Relaxed structures: NaLiB2O4

A uniaxial stress strained NaLiB2O4 along [110]. Positive strain is tensile. The atoms and the rest of the lattice relaxed, so that the only stress is the imposed one.

NaLiB2O4 (I-4), relaxed in PBE (VASP):
{"group": "I-4", "cell": {"a": 4.476, "c": 19.455}, "sites": [["B", "2a", 0, 0, 0], ["B", "2c", 0, 0.5, 0.25], ["B", "4e", 0, 0, 0.3362], ["B", "4f", 0, 0.5, 0.5806], ["Li", "2b", 0, 0, 0.5], ["Li", "4f", 0, 0.5, 0.0774], ["Na", "2d", 0, 0.5, 0.75], ["Na", "4e", 0, 0, 0.1646], ["O", "8g", 0.1171, 0.7517, 0.293], ["O", "8g", 0.1302, 0.7541, 0.6204], ["O", "8g", 0.1424, 0.7512, 0.96]]}

NaLiB2O4 (I-4), -1.2% uniaxial strain along [110], relaxed in PBE (VASP):
{"group": "C2", "cell": {"a": 6.254, "b": 19.555, "c": 4.455, "beta": 134.56}, "sites": [["B", "2a", 0, 0.0001, 0], ["B", "2a", 0, 0.3366, 0], ["B", "2a", 0, 0.6641, 0], ["B", "2b", 0, 0.2504, 0.5], ["B", "2b", 0, 0.5807, 0.5], ["B", "2b", 0, 0.9196, 0.5], ["Li", "2a", 0, 0.4988, 0], ["Li", "2b", 0, 0.0765, 0.5], ["Li", "2b", 0, 0.4214, 0.5], ["Na", "2a", 0, 0.1631, 0], ["Na", "2a", 0, 0.8339, 0], ["Na", "2b", 0, 0.7485, 0.5], ["O", "4c", 0.1176, 0.2936, 0.365], ["O", "4c", 0.1309, 0.6209, 0.3759], ["O", "4c", 0.1434, 0.9604, 0.3912], ["O", "4c", 0.2467, 0.3802, 0.1157], ["O", "4c", 0.2492, 0.7076, 0.1318], ["O", "4c", 0.2496, 0.0405, 0.1062]]}

NaLiB2O4 (I-4), -2.4% uniaxial strain along [110], relaxed in PBE (VASP):
{"group": "C2", "cell": {"a": 6.178, "b": 19.657, "c": 4.435, "beta": 134.11}, "sites": [["B", "2a", 0, 0.0003, 0], ["B", "2a", 0, 0.3369, 0], ["B", "2a", 0, 0.6644, 0], ["B", "2b", 0, 0.2508, 0.5], ["B", "2b", 0, 0.5808, 0.5], ["B", "2b", 0, 0.9199, 0.5], ["Li", "2a", 0, 0.4975, 0], ["Li", "2b", 0, 0.0757, 0.5], ["Li", "2b", 0, 0.4202, 0.5], ["Na", "2a", 0, 0.1616, 0], ["Na", "2a", 0, 0.8323, 0], ["Na", "2b", 0, 0.7468, 0.5], ["O", "4c", 0.1182, 0.2942, 0.3647], ["O", "4c", 0.1316, 0.6214, 0.3756], ["O", "4c", 0.1444, 0.9608, 0.3912], ["O", "4c", 0.2474, 0.3808, 0.1156], ["O", "4c", 0.2495, 0.5409, 0.8939], ["O", "4c", 0.2498, 0.2082, 0.8676]]}

NaLiB2O4 (I-4), -3.6% uniaxial strain along [110], relaxed in PBE (VASP):
{"group": "C2", "cell": {"a": 6.102, "b": 19.761, "c": 4.414, "beta": 133.66}, "sites": [["B", "2a", 0, 0.0004, 0], ["B", "2a", 0, 0.3373, 0], ["B", "2a", 0, 0.6647, 0], ["B", "2b", 0, 0.2512, 0.5], ["B", "2b", 0, 0.581, 0.5], ["B", "2b", 0, 0.9201, 0.5], ["Li", "2a", 0, 0.4963, 0], ["Li", "2b", 0, 0.0748, 0.5], ["Li", "2b", 0, 0.4191, 0.5], ["Na", "2a", 0, 0.1599, 0], ["Na", "2a", 0, 0.8308, 0], ["Na", "2b", 0, 0.7453, 0.5], ["O", "4c", 0.1188, 0.2949, 0.3643], ["O", "4c", 0.1323, 0.6219, 0.3752], ["O", "4c", 0.1454, 0.9613, 0.3912], ["O", "4c", 0.2483, 0.3814, 0.1156], ["O", "4c", 0.2485, 0.5413, 0.8939], ["O", "4c", 0.2488, 0.2088, 0.867]]}

NaLiB2O4 (I-4), -3.6% uniaxial strain along [110], other dimensions held, relaxed in PBE (VASP):
{"group": "C2", "cell": {"a": 6.102, "b": 19.455, "c": 4.396, "beta": 133.95}, "sites": [["B", "2a", 0, 0.0003, 0], ["B", "2a", 0, 0.3374, 0], ["B", "2a", 0, 0.6643, 0], ["B", "2b", 0, 0.251, 0.5], ["B", "2b", 0, 0.5807, 0.5], ["B", "2b", 0, 0.9202, 0.5], ["Li", "2a", 0, 0.4967, 0], ["Li", "2b", 0, 0.0753, 0.5], ["Li", "2b", 0, 0.4193, 0.5], ["Na", "2a", 0, 0.1609, 0], ["Na", "2a", 0, 0.8314, 0], ["Na", "2b", 0, 0.746, 0.5], ["O", "4c", 0.1207, 0.2947, 0.3666], ["O", "4c", 0.1348, 0.6214, 0.3779], ["O", "4c", 0.1482, 0.9611, 0.3944], ["O", "4c", 0.2475, 0.3814, 0.1122], ["O", "4c", 0.2492, 0.5411, 0.8973], ["O", "4c", 0.2495, 0.2085, 0.8695]]}
